Tetragonal Ba5As2OSe from first principles

Ba5As2OSe was built from Ba5Bi2OTe (P4/mmm) by replacing Te by Se, then replacing Bi by As.

How was it computed?
HSE06: hybrid DFT (VASP), gave the structure
r2SCAN: meta-GGA DFT (VASP), relaxed for itself
SevenNet-0: machine-learned potential, relaxed for itself
PBEsol: plane-wave DFT (GPAW), relaxed for itself

Computing times, on virtual CPUs of a shared Intel Xeon server
Method | k-points | One run
HSE06 (VASP) | 3×3×1 | not given
PBEsol (GPAW) | 5×5×2 | 3.3 min on 2 CPUs
r2SCAN (VASP) | 5×5×2 | not given
TPSSh (VASP) | 3×3×1 | not given
SevenNet-0 | n/a | under 1 s on 1 CPU
One run is the wall time to compute the 9-atom cell from scratch, at fixed geometry with those k-points, plus any analysis of its bands, orbitals and charges, which differs between methods. Semilocal runs correct the energies, forces and stresses of HSE06 (VASP) for a coarse k-mesh, and a single run's time leaves them out.

A machine-learned potential finds that this structure, once disturbed, distorts and gains at least 11 meV per atom. Optical values are for the mean permittivity over polarisations, from direct transitions, broadened by 0.1 eV or more, and lack excitons, local fields and phonons. They have a k-mesh of their own (8×8×4), which can leave them a few per cent off. For HSE06 they come from its own bands, often on a coarser mesh. The onset of absorption is not the band gap. In tests on known crystals, it was typically 23% too low in PBEsol and 8% too low in r2SCAN, but 9% too high with the hybrid HSE06. In tests on transparent crystals, the index at 589 nm was typically 11% too high in PBEsol and 6% too high in r2SCAN, and 3 or 4% off with the hybrid HSE06. In tests on known crystals, the index and extinction at 193 nm were typically 0.1 off, and at times 0.6. A method whose gap is too narrow can find absorption in a crystal that is really transparent at that wavelength. The HSE06 k-mesh is coarse, which can put its gap about 0.1 eV off.

Where are the atoms?
The crystal is tetragonal, P4/mmm (No. 123), with a = 5.059 Å, c = 12.129 Å. Its sites are O 1d (1/2, 1/2, 1/2); Se 1c (1/2, 1/2, 0); Ba 1a (0, 0, 0), 2e (0, 1/2, 1/2), 2h (1/2, 1/2, 0.2552); As 2g (0, 0, 0.2981).

What does the calculation predict?
Property | HSE06 | r2SCAN | SevenNet-0 | PBEsol
Band gap (eV) | 1.26 | 0.95 | n/a | 0.52
Formation energy (eV/atom) | −1.761 | −1.866 | −1.612 | −1.567
Volume per atom (Å³) | 34.49 | 34.68 | 35.87 | 33.93
Onset of strong absorption (10 per μm), in eV | 2.15 | 1.84 | n/a | 1.45
Reflectance at 589 nm (%) | 27.5 | 30.4 | n/a | 29.9
Refractive index at 589 nm | 3.14 | 3.17 | n/a | 2.89
Extinction coefficient at 193 nm | 1.39 | 1.41 | n/a | 1.88

In HSE06 the gap is direct; the valence edge is mainly As p; the conduction edge is mainly Ba d.

What is known of its stability?
At 0 K, SevenNet-0 finds it unstable, with imaginary vibration at the zone centre (down to 96i cm⁻¹).